Y3ScAu4 (Im-3m)

This crystal was modelled from YCu (Pm-3m) by replacing 25% of the Y by Sc in an ordered pattern, then replacing Cu by Au.

Method
Structure relaxed by PBE in a DFT program. Also run on that structure: r2SCAN+SOC. Relaxed separately: the machine-learned potential PET-OMat-S.

Computing times, on virtual CPUs of a shared Intel Xeon (Granite Rapids) server
Method | k-points | One run
PBE | 7×7×7 | 38 s on 1 CPU
r2SCAN+SOC | 7×7×7 | 6.2 min on 1 CPU
PET-OMat-S | n/a | under 1 s on 1 CPU
One run is the wall time to compute the 8-atom cell from scratch, at fixed geometry with those k-points, plus any analysis of its bands, orbitals and charges, which differs between methods.

The density of states is a broadened average over interpolated bands, and can be 20% or more from the value at the Fermi level itself.

Structure
The crystal is cubic (Im-3m). Its primitive cell in POSCAR format:
Y3ScAu4
1.0
-3.56 3.56 3.56
3.56 -3.56 3.56
3.56 3.56 -3.56
Au Sc Y
4 1 3
Direct
0.5 0 0
0 0 0.5
0 0.5 0
0.5 0.5 0.5
0 0 0
0.5 0 0.5
0.5 0.5 0
0 0.5 0.5

Stability
At 0 K, PBE finds it unstable, with imaginary vibration at the zone centre (down to 26i cm⁻¹).

Properties
Property | Method and value
Formation energy (eV/atom) | PBE gives −0.843, PET-OMat-S gives −0.850
Volume per atom (Å³) | PBE gives 22.56, PET-OMat-S gives 22.52
Bulk modulus (GPa) | PBE gives 89, PET-OMat-S gives 86
Density of states at E_F (states/eV per atom) | PBE gives 0.64, r2SCAN+SOC gives 0.54
Shear modulus (GPa) | PBE gives 29, PET-OMat-S gives 26
Highest phonon at Γ (cm⁻¹) | PBE gives 161, PET-OMat-S gives 158

It has no band gap in PBE.